Relaxed structures: Co7Sn

A uniaxial stress strained Co7Sn along [110]. Positive strain is tensile. The atoms and the rest of the lattice relaxed, so that the only stress is the imposed one.

Co7Sn (Fm-3m), spin-polarized, relaxed in LDA (GPAW):
{"group": "Fm-3m", "cell": {"a": 7.076}, "sites": [["Co", "4a", 0, 0, 0], ["Co", "24d", 0, 0.25, 0.25], ["Sn", "4b", 0, 0, 0.5]]}

Co7Sn (Fm-3m), spin-polarized, relaxed in LAK (VASP) (doubtful):
{"group": "Fm-3m", "cell": {"a": 7.446}, "sites": [["Co", "4a", 0, 0, 0], ["Co", "24d", 0, 0.25, 0.25], ["Sn", "4b", 0, 0, 0.5]]}

Co7Sn (Fm-3m), +0.8% uniaxial strain along [110], spin-polarized, relaxed in PBEsol (VASP):
{"group": "Immm", "cell": {"a": 5.063, "b": 5.099, "c": 7.111}, "sites": [["Co", "2a", 0, 0, 0], ["Co", "2b", 0, 0.5, 0.5], ["Co", "2d", 0, 0.5, 0], ["Co", "8k", 0.25, 0.25, 0.25], ["Sn", "2c", 0, 0, 0.5]]}

Co7Sn (Fm-3m), +0.8% uniaxial strain along [110], spin-polarized, relaxed in LAK (VASP) (doubtful):
{"group": "Immm", "cell": {"a": 5.275, "b": 5.307, "c": 7.393}, "sites": [["Co", "2a", 0, 0, 0], ["Co", "2b", 0, 0.5, 0.5], ["Co", "2d", 0, 0.5, 0], ["Co", "8k", 0.25, 0.25, 0.25], ["Sn", "2c", 0, 0, 0.5]]}

Co7Sn (Fm-3m), +1.6% uniaxial strain along [110], spin-polarized, relaxed in PBEsol (VASP):
{"group": "Immm", "cell": {"a": 5.068, "b": 5.14, "c": 7.068}, "sites": [["Co", "2a", 0, 0, 0], ["Co", "2b", 0, 0.5, 0.5], ["Co", "2d", 0, 0.5, 0], ["Co", "8k", 0.25, 0.25, 0.25], ["Sn", "2c", 0, 0, 0.5]]}

Co7Sn (Fm-3m), +1.6% uniaxial strain along [110], spin-polarized, relaxed in LAK (VASP) (doubtful):
{"group": "Immm", "cell": {"a": 5.29, "b": 5.349, "c": 7.329}, "sites": [["Co", "2a", 0, 0, 0], ["Co", "2b", 0, 0.5, 0.5], ["Co", "2d", 0, 0.5, 0], ["Co", "8k", 0.25, 0.25, 0.25], ["Sn", "2c", 0, 0, 0.5]]}

Co7Sn (Fm-3m), +2.4% uniaxial strain along [110], spin-polarized, relaxed in PBEsol (VASP):
{"group": "Immm", "cell": {"a": 5.073, "b": 5.18, "c": 7.024}, "sites": [["Co", "2a", 0, 0, 0], ["Co", "2b", 0, 0.5, 0.5], ["Co", "2d", 0, 0.5, 0], ["Co", "8k", 0.25, 0.25, 0.25], ["Sn", "2c", 0, 0, 0.5]]}

Co7Sn (Fm-3m), +2.4% uniaxial strain along [110], spin-polarized, relaxed in LDA (GPAW):
{"group": "Immm", "cell": {"a": 5.016, "b": 5.123, "c": 6.952}, "sites": [["Co", "2a", 0, 0, 0], ["Co", "2b", 0, 0.5, 0.5], ["Co", "2d", 0, 0.5, 0], ["Co", "8k", 0.25, 0.25, 0.25], ["Sn", "2c", 0, 0, 0.5]]}

Co7Sn (Fm-3m), +2.4% uniaxial strain along [110], other dimensions held, spin-polarized, relaxed in PBEsol (VASP):
{"group": "Immm", "cell": {"a": 5.059, "b": 5.18, "c": 7.154}, "sites": [["Co", "2a", 0, 0, 0], ["Co", "2b", 0, 0.5, 0.5], ["Co", "2d", 0, 0.5, 0], ["Co", "8k", 0.25, 0.25, 0.25], ["Sn", "2c", 0, 0, 0.5]]}

Co7Sn (Fm-3m), +2.4% uniaxial strain along [110], other dimensions held, spin-polarized, relaxed in LAK (VASP) (doubtful):
{"group": "Immm", "cell": {"a": 5.265, "b": 5.391, "c": 7.446}, "sites": [["Co", "2a", 0, 0, 0], ["Co", "2b", 0, 0.5, 0.5], ["Co", "2d", 0, 0.5, 0], ["Co", "8k", 0.25, 0.25, 0.25], ["Sn", "2c", 0, 0, 0.5]]}
